Computed properties of LaYSc2O6 (R3)

This crystal was modelled from YScO3 (R3; itself made from Sc2O3 by substitution) by replacing 50% of the Y by La in an ordered pattern.

How was it computed?
PBEsol: plane-wave DFT (GPAW), gave the structure
HSEsol: hybrid DFT (VASP), at the PBEsol geometry
SevenNet-0: machine-learned potential, relaxed for itself
RPBE: plane-wave DFT (VASP), at the PBEsol geometry

Computing times, on virtual CPUs of a shared server
Method | k-points | One run
PBEsol (GPAW) | 6×6×6 | 17 min on 8 CPUs
RPBE (VASP) | 6×6×6 | not given
HSEsol (VASP) | 3×3×3 | not given
SevenNet-0 | n/a | under 1 s on 1 CPU
One run is the wall time to compute the 10-atom cell from scratch, at fixed geometry with those k-points, plus any analysis of its bands, orbitals and charges, which differs between methods.

The HSEsol k-mesh misses a band edge, which was reached by a step of 0.14 eV along the PBEsol bands.

Where are the atoms?
The crystal is trigonal (R3). Its primitive cell in extended XYZ format, in Å:
10
Lattice="2.8873 1.667 4.9383 -2.8873 1.667 4.9383 0 -3.334 4.9383" pbc="T T T"
O 0.766 -1.412 6.036
O 1.653 0.139 8.768
O -0.706 -1.501 8.768
O 0.84 1.369 6.036
O -1.606 0.043 6.036
O -0.946 1.362 8.768
Sc 0 0 7.412
Sc 0 0 4.496
La 0 0 14.689
Y 0 0 10.472

La has 6 O at 2.40 Å; Y has 6 O at 2.20 to 2.38 Å; Sc has 6 O at 2.07 to 2.23 Å.

What does the calculation predict?
Property | Method and value
Band gap (eV) | PBEsol gives 4.10, HSEsol gives 5.77, RPBE gives 4.23
Formation energy (eV/atom) | PBEsol gives −3.457, SevenNet-0 gives −3.432
Volume per atom (Å³) | PBEsol gives 14.26, SevenNet-0 gives 14.87
Bulk modulus (GPa) | SevenNet-0 gives 116
Harmonic-mean electron mass (m_e) | RPBE gives 1.642

In PBEsol the gap is indirect; the valence edge is mainly O p.

What is known of its stability?
At 0 K, SevenNet-0 finds no imaginary vibration in a supercell of 80 atoms.